Relaxed structures: AgIn5Te8

In AgIn5Te8, one Te atom in 16 (next to 3 In) was replaced by Cl or As. All runs used one cell of 28 atoms, in which the atoms and the lattice relaxed.

AgIn5Te8 (P-42m), relaxed in r2SCAN+D3(BJ):
{"group": "P-42m", "cell": {"a": 6.239, "c": 12.606}, "sites": [["Ag", "1a", 0, 0, 0], ["In", "1b", 0.5, 0.5, 0.5], ["In", "4m", 0, 0.5, 0.2442], ["Te", "4n", 0.224, 0.224, 0.6125], ["Te", "4n", 0.2721, 0.2721, 0.1124]]}

Cl substituting for Te (next to 3 In) in AgIn5Te8 (P-42m), 1 in 16, relaxed in r2SCAN:
28
Lattice="6.2699 6.2699 0.0229 6.2791 -6.2791 0 -6.2973 -0.0182 -12.7747" pbc="T T T"
Te 1.681 -1.705 -11.302
Te 4.533 1.615 -11.303
Te -1.705 1.681 -11.302
Te 1.615 4.533 -11.303
In -0.088 -3.134 -9.729
In -3.134 -0.088 -9.729
In 3.129 -0.059 -9.574
In -0.059 3.129 -9.574
Cl 1.583 -4.696 -8.264
Te 4.814 -1.466 -7.776
Te -1.446 -1.446 -7.834
Te 1.406 1.406 -7.811
In 3.109 3.109 -6.334
In 3.076 -3.203 -6.131
Te 5.023 -5.041 -4.894
Te 7.712 -1.404 -4.921
Te 1.239 -1.256 -4.894
Te 4.875 1.433 -4.921
In 6.305 -3.174 -3.121
In 3.105 0.026 -3.121
In 9.458 -0.036 -3.072
In 6.243 3.179 -3.072
Te 4.572 -1.707 -1.505
Te 7.956 1.677 -1.463
Te 1.733 1.733 -1.402
Te 4.545 4.545 -1.349
Ag 0.013 0.013 -0.056
Ag 6.256 -0.023 -0.006

Cl substituting for Te (next to 3 In) in AgIn5Te8 (P-42m), 1 in 16, relaxed in PBEsol:
28
Lattice="6.1946 6.1946 0.0017 6.2082 -6.2082 0 -6.2031 0.0051 -12.3692" pbc="T T T"
Te 1.716 -1.708 -11.067
Te -1.709 1.716 -11.067
Te 4.467 1.658 -11.047
Te 1.658 4.467 -11.047
In -0.054 -3.059 -9.434
In -3.059 -0.054 -9.434
In 3.112 -0.049 -9.318
In -0.049 3.112 -9.318
Cl 1.645 -4.563 -7.914
Te 1.352 1.352 -7.561
Te -1.372 -1.372 -7.532
Te 4.814 -1.394 -7.508
In 3.073 3.073 -6.15
In 3.086 -3.122 -5.863
Te 7.572 -1.35 -4.817
Te 1.149 -1.203 -4.796
Te -1.203 1.149 -4.796
Te 4.858 1.364 -4.817
In 6.223 -3.149 -3.028
In 3.059 0.015 -3.028
In 9.337 -0.047 -2.966
In 6.162 3.129 -2.966
Te 4.47 -1.739 -1.394
Te 1.736 1.736 -1.298
Te 7.895 1.686 -1.328
Te 4.464 4.464 -1.227
Ag 0.018 0.018 -0.029
Ag 6.169 -0.039 -0.026

Cl substituting for Te (next to 3 In) in AgIn5Te8 (P-42m), 1 in 16, relaxed in r2SCAN+D3(BJ):
28
Lattice="6.2225 6.2225 0.0295 6.2395 -6.2395 0 -6.2606 -0.0212 -12.6049" pbc="T T T"
Te 1.678 -1.724 -11.173
Te 4.478 1.611 -11.173
Te -1.724 1.678 -11.173
Te 1.611 4.478 -11.173
In -0.093 -3.124 -9.595
In -3.124 -0.093 -9.595
In 3.103 -0.073 -9.447
In -0.073 3.103 -9.447
Cl 1.539 -4.701 -8.122
Te -1.419 -1.419 -7.716
Te 1.38 1.38 -7.697
Te 4.784 -1.455 -7.645
In 3.084 3.084 -6.244
In 3.036 -3.203 -6.036
Te 7.647 -1.37 -4.874
Te 4.869 1.408 -4.874
Te 5.004 -5.02 -4.846
Te 1.22 -1.236 -4.846
In 6.264 -3.147 -3.082
In 3.092 0.024 -3.082
In 9.392 -0.039 -3.018
In 6.201 3.153 -3.018
Te 4.52 -1.719 -1.461
Te 1.741 1.741 -1.371
Te 7.914 1.674 -1.406
Te 4.5 4.5 -1.3
Ag 0.021 0.021 -0.057
Ag 6.206 -0.034 0.005

Cl substituting for Te (next to 3 In) in AgIn5Te8 (P-42m), 1 in 16, relaxed in HSE06:
28
Lattice="6.2582 6.2582 0.0494 6.2376 -6.2376 0 -6.2973 -0.0597 -12.9462" pbc="T T T"
Te 1.651 -1.7 -11.389
Te 4.462 1.58 -11.419
Te -1.7 1.651 -11.389
Te 1.58 4.462 -11.419
In -0.149 -3.152 -9.905
In -3.152 -0.149 -9.905
In 3.098 -0.072 -9.645
In -0.072 3.098 -9.645
Cl 1.438 -4.799 -8.521
Te -1.476 -1.476 -7.976
Te 4.787 -1.45 -7.852
Te 1.393 1.393 -7.873
In 3.092 3.092 -6.388
In 2.997 -3.241 -6.271
Te 4.991 -4.957 -4.912
Te 7.684 -1.387 -4.939
Te 1.28 -1.247 -4.912
Te 4.851 1.446 -4.939
In 6.282 -3.141 -3.128
In 3.096 0.045 -3.128
In 9.431 -0.004 -3.11
In 6.234 3.193 -3.11
Te 4.571 -1.667 -1.512
Te 7.94 1.702 -1.503
Te 1.734 1.734 -1.396
Te 4.531 4.531 -1.385
Ag -0.002 -0.002 -0.065
Ag 6.256 0.019 0.001

As substituting for Te (next to 3 In) in AgIn5Te8 (P-42m), 1 in 16, spin-polarized, relaxed in r2SCAN:
28
Lattice="6.2245 6.2245 0.0039 6.1776 -6.1776 0 -6.205 -0.0273 -12.8587" pbc="T T T"
Ag 6.192 0.015 -12.852
Ag -0.008 -0.008 -12.838
Te 1.659 -1.685 -11.333
Te -1.685 1.659 -11.333
Te 4.582 1.737 -11.333
Te 1.737 4.582 -11.333
In 3.136 0.014 -9.696
In 0.014 3.136 -9.696
In 0.139 -3.244 -9.527
In -3.244 0.139 -9.527
Te -1.392 -1.392 -7.92
Te 1.413 1.413 -7.888
As 1.304 -4.874 -7.824
Te 4.782 -1.396 -7.85
In 2.945 -3.232 -6.621
In 3.143 3.143 -6.46
Te 4.772 -4.772 -5.018
Te 1.405 -1.406 -5.018
Te 7.59 -1.344 -4.993
Te 4.834 1.412 -4.993
In 6.175 -3.078 -3.215
In 3.099 -0.003 -3.215
In 9.321 0.052 -3.193
In 6.23 3.144 -3.193
Te 4.524 -1.654 -1.486
Te 1.672 1.672 -1.511
Te 7.88 1.703 -1.474
Te 4.539 4.539 -1.481

As substituting for Te (next to 3 In) in AgIn5Te8 (P-42m), 1 in 16, spin-polarized, relaxed in PBEsol:
28
Lattice="6.1391 6.1391 0.0112 6.0985 -6.0985 0 -6.1302 -0.0317 -12.4946" pbc="T T T"
Te 1.664 -1.711 -11.104
Te -1.711 1.664 -11.104
Te 4.473 1.742 -11.101
Te 1.742 4.473 -11.101
In 3.085 0.004 -9.447
In 0.004 3.085 -9.447
In 0.123 -3.22 -9.29
In -3.22 0.123 -9.29
Te -1.331 -1.331 -7.681
As 1.238 -4.86 -7.564
Te 4.745 -1.354 -7.59
Te 1.345 1.345 -7.63
In 2.901 -3.198 -6.416
In 3.097 3.097 -6.271
Te 4.761 -4.756 -4.898
Te 1.342 -1.338 -4.898
Te 7.447 -1.276 -4.88
Te 4.823 1.348 -4.88
In 6.097 -3.033 -3.09
In 3.065 -0.001 -3.09
In 9.198 0.045 -3.059
In 6.143 3.1 -3.059
Te 1.692 1.692 -1.372
Te 4.424 -1.675 -1.343
Te 7.824 1.725 -1.329
Te 4.43 4.43 -1.332
Ag 6.12 0.021 0.001
Ag 6.134 6.134 -0.001

As substituting for Te (next to 3 In) in AgIn5Te8 (P-42m), 1 in 16, spin-polarized, relaxed in r2SCAN+D3(BJ) (doubtful):
28
Lattice="6.1752 6.1752 0.0053 6.1308 -6.1308 0 -6.1583 -0.0276 -12.7146" pbc="T T T"
Ag -0.007 -0.007 -12.699
Te 1.662 -1.692 -11.235
Te -1.692 1.662 -11.235
Te 4.525 1.74 -11.232
Te 1.74 4.525 -11.232
In 3.109 0.011 -9.595
In 0.011 3.109 -9.595
In 0.135 -3.224 -9.431
In -3.224 0.135 -9.431
Te -1.365 -1.365 -7.829
Te 1.387 1.387 -7.788
As 1.278 -4.852 -7.726
Te 4.752 -1.379 -7.749
In 2.919 -3.212 -6.543
In 3.119 3.119 -6.388
Te 4.751 -4.75 -4.968
Te 1.381 -1.38 -4.968
Te 7.519 -1.316 -4.946
Te 4.814 1.388 -4.946
In 6.13 -3.052 -3.17
In 3.078 -0.001 -3.17
In 9.25 0.05 -3.144
In 6.181 3.119 -3.144
Te 1.677 1.677 -1.465
Te 4.471 -1.659 -1.441
Te 7.842 1.711 -1.426
Te 4.479 4.479 -1.433
Ag 6.168 6.168 0.005
